Relaxed structures: VAl3

In VAl3, every V atom was replaced by Li, Hf or Ta. Each began in the structure of VAl3, and the atoms and the lattice relaxed within its symmetry.

VAl3 (I4/mmm), relaxed in RPBE (GPAW):
{"group": "I4/mmm", "cell": {"a": 3.799, "c": 8.373}, "sites": [["Al", "2b", 0, 0, 0.5], ["Al", "4d", 0, 0.5, 0.25], ["V", "2a", 0, 0, 0]]}

LiAl3 (I4/mmm), relaxed in PBE (VASP):
{"group": "I4/mmm", "cell": {"a": 4.032, "c": 8.063}, "sites": [["Al", "2b", 0, 0, 0.5], ["Al", "4d", 0, 0.5, 0.25], ["Li", "2a", 0, 0, 0]]}

LiAl3 (I4/mmm), relaxed in RPBE (GPAW):
{"group": "I4/mmm", "cell": {"a": 4.066, "c": 8.13}, "sites": [["Al", "2b", 0, 0, 0.5], ["Al", "4d", 0, 0.5, 0.25], ["Li", "2a", 0, 0, 0]]}

HfAl3 (I4/mmm), relaxed in RPBE (GPAW):
{"group": "I4/mmm", "cell": {"a": 3.979, "c": 8.964}, "sites": [["Al", "2b", 0, 0, 0.5], ["Al", "4d", 0, 0.5, 0.25], ["Hf", "2a", 0, 0, 0]]}

TaAl3 (I4/mmm), relaxed in RPBE (GPAW):
{"group": "I4/mmm", "cell": {"a": 3.886, "c": 8.619}, "sites": [["Al", "2b", 0, 0, 0.5], ["Al", "4d", 0, 0.5, 0.25], ["Ta", "2a", 0, 0, 0]]}

TaAl3 (I4/mmm), held on the lattice of VAl3, relaxed in PBE (VASP):
{"group": "I4/mmm", "cell": {"a": 3.768, "c": 8.313}, "sites": [["Al", "2b", 0, 0, 0.5], ["Al", "4d", 0, 0.5, 0.25], ["Ta", "2a", 0, 0, 0]]}

TaAl3 (I4/mmm), held on the lattice of VAl3, relaxed in RPBE (GPAW):
{"group": "I4/mmm", "cell": {"a": 3.799, "c": 8.373}, "sites": [["Al", "2b", 0, 0, 0.5], ["Al", "4d", 0, 0.5, 0.25], ["Ta", "2a", 0, 0, 0]]}

TaAl3 (I4/mmm), held on the lattice of VAl3, relaxed in r2SCAN (VASP):
{"group": "I4/mmm", "cell": {"a": 3.742, "c": 8.236}, "sites": [["Al", "2b", 0, 0, 0.5], ["Al", "4d", 0, 0.5, 0.25], ["Ta", "2a", 0, 0, 0]]}
